Relaxed structures: HfZrS3Se

One point defect at a time was put into HfZrS3Se: S vacancy (site 2 of 3); S interstitial; Zr interstitial. The perfect cell has 24 atoms. Its lattice was held, and the atoms relaxed.

A neutral S interstitial in HfZrS3Se (P3m1), 24-atom cell, relaxed in PBE+D3(BJ) (GPAW):
25
Lattice="7.287 0 0 -3.6435 6.3107 0 0 0 11.634" pbc="T T T"
Hf 1.891 5.648 0.119
S 1.892 1.225 1.148
S 0.004 4.324 1.231
S 3.779 4.324 1.23
S 4.499 1.119 1.652
S 6.571 1.118 1.654
Se 1.898 3.046 4.23
Se -1.746 3.076 4.272
Se -3.534 6.159 4.318
Se 0.044 6.159 4.318
Zr 0.074 1.991 5.898
Zr 3.722 1.991 5.899
Zr 1.898 5.147 5.925
Zr -1.745 5.15 6.01
S 5.541 0.951 7.318
S 1.898 0.975 7.351
S 0.097 4.075 7.351
S 3.699 4.075 7.351
S -0.002 0.153 10.026
S 3.785 0.152 10.025
S -1.751 3.283 9.977
S 1.891 3.545 9.997
Hf 0.179 2.361 11.267
Hf 3.604 2.361 11.265
Hf -1.752 5.424 11.383

A neutral Zr interstitial in HfZrS3Se (P3m1), 24-atom cell, relaxed in PBE+D3(BJ) (GPAW):
{"group": "P3m1", "cell": {"a": 7.287, "c": 11.634}, "sites": [["Hf", "1c", "2/3", "1/3", 0.9999], ["Hf", "3d", 0.1629, 0.3259, 0.9939], ["S", "1a", 0, 0, 0.8649], ["S", "1b", "1/3", "2/3", 0.1106], ["S", "1b", "1/3", "2/3", 0.618], ["S", "3d", 0.0037, 0.5019, 0.8662], ["S", "3d", 0.3298, 0.1649, 0.1192], ["S", "3d", 0.3309, 0.1655, 0.6185], ["Se", "1a", 0, 0, 0.3538], ["Se", "3d", 0.0042, 0.5021, 0.3462], ["Zr", "1c", "2/3", "1/3", 0.483], ["Zr", "1c", "2/3", "1/3", 0.7407], ["Zr", "3d", 0.17, 0.3401, 0.4895]]}
